Relaxed structures: FeCo4Ni3

Shear strain was applied to FeCo4Ni3 between [11-20] and [1-100]. The strain is the decrease of the right angle between them, in hundredths of a radian. Only the atoms relaxed in the strained cells.

FeCo4Ni3 (P3m1), +1.8% shear strain between [11-20] and [1-100], spin-polarized, relaxed in PBEsol (VASP):
8
Lattice="1.245 2.1343 0 1.2068 -2.1123 0 0 0 -16.0542" pbc="T T T"
Fe 0.034 -0.006 -15.055
Co 1.214 0.72 -13.003
Ni 2.45 0.023 -11.009
Co 1.22 0.72 -9.016
Ni 0.006 0.001 -7.037
Ni 1.224 0.719 -5.008
Co 0.008 0 -3.022
Co 1.225 0.719 -1.066

FeCo4Ni3 (P3m1), +3.6% shear strain between [11-20] and [1-100], spin-polarized, relaxed in PBEsol (VASP):
8
Lattice="1.2641 2.1454 0 1.1877 -2.1012 0 0 0 -16.0542" pbc="T T T"
Fe 0.078 -0.026 -15.056
Co 1.202 0.737 -13.003
Ni 2.446 0.05 -11.009
Co 1.213 0.735 -9.016
Ni 0.012 0.003 -7.037
Ni 1.22 0.733 -5.008
Co 0.014 0.001 -3.022
Co 1.222 0.732 -1.067

FeCo4Ni3 (P3m1), +5.4% shear strain between [11-20] and [1-100], spin-polarized, relaxed in PBEsol (VASP):
8
Lattice="1.2832 2.1564 0 1.1686 -2.0902 0 0 0 -16.0542" pbc="T T T"
Fe 0.52 -0.301 -15.056
Co 1.142 0.788 -13.011
Ni 2.39 0.113 -11.007
Co 1.153 0.784 -9.019
Ni 2.412 0.105 -7.038
Ni 1.158 0.782 -5.008
Co 2.407 0.106 -3.017
Co 1.152 0.785 -1.062
